Crystal record: LiRhSSe (R3m)

LiRhSSe was built from NaRhSSe (R3m) by replacing Na by Li.

The geometry is from r2SCAN (VASP, 520 eV cutoff) under symmetry constraints. Single-point runs followed with the hybrid HSE06 (VASP). Values from PBEsol (Quantum ESPRESSO) and the machine-learned potential PET-MAD-S 1.6 follow a separate relaxation.

Computing times, on virtual CPUs of a shared Intel Xeon server
Method | k-points | One run
r2SCAN (VASP) | 9×9×9 | not given
PBEsol (Quantum ESPRESSO) | 9×9×9 | 2.9 min on 1 CPU
MS2 (GPAW) | 9×9×9 | not given
HSE06 (VASP) | 5×5×5 | not given
PET-MAD-S 1.6 | n/a | under 1 s on 1 CPU
PBEsol+DMFT (w2dynamics) | 12×12×12 | not given
One run is the wall time to compute the 4-atom cell from scratch, at fixed geometry with those k-points, plus any analysis of its bands, orbitals and charges, which differs between methods. DMFT's k-points and times are for primitive cells, which can have fewer atoms, and one run covers its bands and all the iterations of its loop.

A machine-learned potential finds that this structure, once disturbed, distorts and gains at least 52 meV per atom. The formation energy's elemental references include the S8 molecule.

Trigonal, R3m (No. 160, hexagonal axes), with a = 3.615 Å, c = 18.986 Å
Li 3a (0, 0, 0.0102)
S 3a (0, 0, 0.7552)
Se 3a (0, 0, 0.5576)
Rh 3a (0, 0, 0.1542)

At 0 K, PBEsol finds it unstable against strain, though N12 in the program VASP finds no imaginary vibration at the zone centre.

Property | r2SCAN | HSE06 | PBEsol | PET-MAD-S 1.6
Band gap (eV) | 0.96 | 1.77 | 0.56 | n/a
Formation energy (eV/atom) | −0.862 | n/a | −0.749 | −0.865
Volume per atom (Å³) | 17.91 | n/a | 17.49 | 17.71
Harmonic-mean electron mass (m_e) | 0.354 | n/a | 0.310 | n/a
Harmonic-mean hole mass (m_e) | 1.56 | n/a | 1.43 | n/a
Highest TO phonon at Γ (cm⁻¹) | n/a | n/a | 301 | 297

In r2SCAN the gap is indirect; the valence edge is mainly Rh d; the conduction edge is mainly Rh d. Dynamical mean-field theory (PBEsol+DMFT in w2dynamics; U = 4.5 eV and J = 0.67 eV on Rh d; a static U of 3 eV on S p and 3 eV on Se p) describes the paramagnet at 600 K. Such results depend on U and J, and a gap is typically 0.6 eV off. The paramagnet is an insulator, whose states are 41% Rh d just below the gap and 46% just above. It has a gap of about 1.1 eV and no large unscreened d moment.